Relaxed structures: SrPdSb

Films of SrPdSb with (100) faces were cut to different thicknesses. Each has the bulk's composition, and bare surfaces. Indices refer to the conventional cell of the ordered crystal (I41md). The in-plane lattice was held at the bulk's, and all atoms relaxed.

The (100) surface of SrPdSb (I41md), 4.5 Å film, relaxed in r2SCAN:
12
Lattice="15.8236 0 0 0 4.5368 0 0 0 15.242" pbc="T T F"
Sb 10.86 0 6.087
Sr 8.246 2.268 6.137
Sr 3.466 0 6.72
Pd 13.179 0 7.237
Pd 1.201 2.268 7.235
Sb 14.427 2.268 7.256
Sb 6.515 0 7.986
Pd 9.113 0 8.007
Pd 5.268 2.268 8.005
Sr 11.378 2.268 8.522
Sr 0.334 0 9.105
Sb 2.948 2.268 9.155

The (100) surface of SrPdSb (I41md), 4.5 Å film, relaxed in PBEsol:
12
Lattice="15.705 0 0 0 4.4848 0 0 0 15.242" pbc="T T F"
Sb 10.783 0 6.105
Sr 8.178 2.242 6.193
Sr 3.446 0 6.714
Pd 1.194 2.242 7.217
Sb 14.317 2.242 7.182
Pd 13.076 0 7.284
Pd 9.046 0 8.025
Pd 5.223 2.242 7.958
Sb 6.465 0 8.06
Sr 11.299 2.242 8.528
Sr 0.326 0 9.049
Sb 2.93 2.242 9.137

The (100) surface of SrPdSb (I41md), 6.7 Å film, relaxed in r2SCAN:
18
Lattice="15.8236 0 0 0 4.5368 0 0 0 17.484" pbc="T T F"
Sb 14.464 2.268 6.166
Sb 10.68 0 6.539
Pd 13.265 0 6.51
Pd 1.18 2.268 6.616
Sr 3.595 0 6.69
Sr 8.243 2.268 6.766
Sb 6.531 0 8.742
Pd 9.211 0 8.742
Sr 15.658 0 8.742
Sb 2.588 2.268 8.742
Pd 5.231 2.268 8.742
Sr 12.066 2.268 8.742
Sr 8.243 2.268 10.718
Sr 3.595 0 10.794
Sb 10.68 0 10.946
Pd 1.18 2.268 10.868
Pd 13.265 0 10.974
Sb 14.464 2.268 11.318

The (100) surface of SrPdSb (I41md), 6.7 Å film, relaxed in PBEsol:
18
Lattice="15.705 0 0 0 4.4848 0 0 0 17.484" pbc="T T F"
Sb 14.364 2.242 6.183
Sb 10.604 0 6.562
Pd 13.167 0 6.552
Pd 1.182 2.242 6.619
Sr 3.559 0 6.693
Sr 8.169 2.242 6.794
Sb 6.476 0 8.742
Pd 9.136 0 8.742
Sr 15.55 0 8.742
Sb 2.568 2.242 8.742
Pd 5.178 2.242 8.742
Sr 11.984 2.242 8.742
Sr 8.169 2.242 10.69
Sr 3.559 0 10.791
Sb 10.604 0 10.922
Pd 13.167 0 10.933
Pd 1.182 2.242 10.865
Sb 14.364 2.242 11.301

The (100) surface of SrPdSb (I41md), 9.0 Å film, relaxed in r2SCAN:
24
Lattice="15.8236 0 0 0 4.5368 0 0 0 19.7261" pbc="T T F"
Sb 10.801 0 6.327
Sb 14.495 2.268 6.324
Sr 8.348 2.268 6.477
Pd 13.37 0 6.703
Sr 3.414 0 6.753
Pd 1.19 2.268 6.825
Sb 6.524 0 8.184
Pd 9.197 0 8.461
Pd 5.169 2.268 8.457
Sr 11.997 2.268 8.709
Sr 15.68 0 9.015
Sb 2.573 2.268 8.991
Sb 10.485 0 10.735
Sr 7.769 2.268 10.711
Sr 4.085 0 11.018
Pd 13.081 0 11.269
Pd 1.285 2.268 11.265
Sb 14.435 2.268 11.542
Pd 9.102 0 12.901
Pd 5.458 2.268 13.023
Sr 11.326 2.268 12.973
Sr 0.436 0 13.249
Sb 6.583 0 13.402
Sb 2.89 2.268 13.399

The (100) surface of SrPdSb (I41md), 9.0 Å film, relaxed in PBEsol:
24
Lattice="15.705 0 0 0 4.4848 0 0 0 19.7261" pbc="T T F"
Sb 10.718 0 6.341
Sb 14.403 2.242 6.32
Sr 8.26 2.242 6.527
Pd 13.267 0 6.715
Sr 3.381 0 6.809
Pd 1.187 2.242 6.882
Sb 6.47 0 8.243
Pd 9.12 0 8.448
Pd 5.124 2.242 8.493
Sr 11.93 2.242 8.699
Sr 15.567 0 8.994
Sb 2.561 2.242 9.043
Sb 10.413 0 10.683
Sr 7.715 2.242 10.732
Sr 4.078 0 11.027
Pd 12.977 0 11.234
Pd 1.267 2.242 11.278
Sb 14.322 2.242 11.483
Pd 9.039 0 12.844
Sr 11.233 2.242 12.917
Pd 5.415 2.242 13.011
Sr 0.407 0 13.199
Sb 6.55 0 13.406
Sb 2.866 2.242 13.385

The (100) surface of SrPdSb (I41md), 11.2 Å film, relaxed in r2SCAN:
30
Lattice="15.8236 0 0 0 4.5368 0 0 0 21.9681" pbc="T T F"
Sb 14.466 2.268 6.205
Sb 10.691 0 6.534
Pd 13.286 0 6.542
Pd 1.21 2.268 6.591
Sr 3.586 0 6.683
Sr 8.289 2.268 6.742
Sb 6.545 0 8.518
Pd 5.214 2.268 8.514
Sr 15.733 0 8.694
Sr 11.991 2.268 8.713
Pd 9.199 0 8.75
Sb 2.593 2.268 8.766
Sr 3.946 0 10.984
Sb 10.552 0 10.984
Pd 13.158 0 10.984
Pd 1.303 2.268 10.984
Sr 7.827 2.268 10.984
Sb 14.504 2.268 10.984
Pd 9.199 0 13.218
Sb 2.593 2.268 13.202
Sr 15.733 0 13.274
Sr 11.991 2.268 13.255
Sb 6.545 0 13.45
Pd 5.214 2.268 13.454
Sr 8.289 2.268 15.226
Sr 3.586 0 15.285
Sb 10.691 0 15.434
Pd 13.286 0 15.427
Pd 1.21 2.268 15.377
Sb 14.466 2.268 15.763

The (100) surface of SrPdSb (I41md), 11.2 Å film, relaxed in PBEsol:
30
Lattice="15.705 0 0 0 4.4848 0 0 0 21.9681" pbc="T T F"
Sb 14.362 2.242 6.275
Sb 10.608 0 6.555
Pd 13.176 0 6.604
Pd 1.208 2.242 6.633
Sr 3.563 0 6.72
Sr 8.214 2.242 6.792
Pd 5.174 2.242 8.537
Sb 6.502 0 8.575
Sr 15.626 0 8.715
Sr 11.892 2.242 8.738
Pd 9.134 0 8.757
Sb 2.582 2.242 8.796
Sr 3.928 0 10.984
Sb 10.467 0 10.984
Pd 13.055 0 10.984
Pd 1.28 2.242 10.984
Sr 7.773 2.242 10.984
Sb 14.39 2.242 10.984
Pd 9.134 0 13.211
Sb 2.582 2.242 13.172
Sr 11.892 2.242 13.231
Sr 15.626 0 13.253
Sb 6.502 0 13.393
Pd 5.174 2.242 13.431
Sr 3.563 0 15.249
Sr 8.214 2.242 15.176
Pd 1.208 2.242 15.335
Sb 10.608 0 15.413
Pd 13.176 0 15.364
Sb 14.362 2.242 15.693
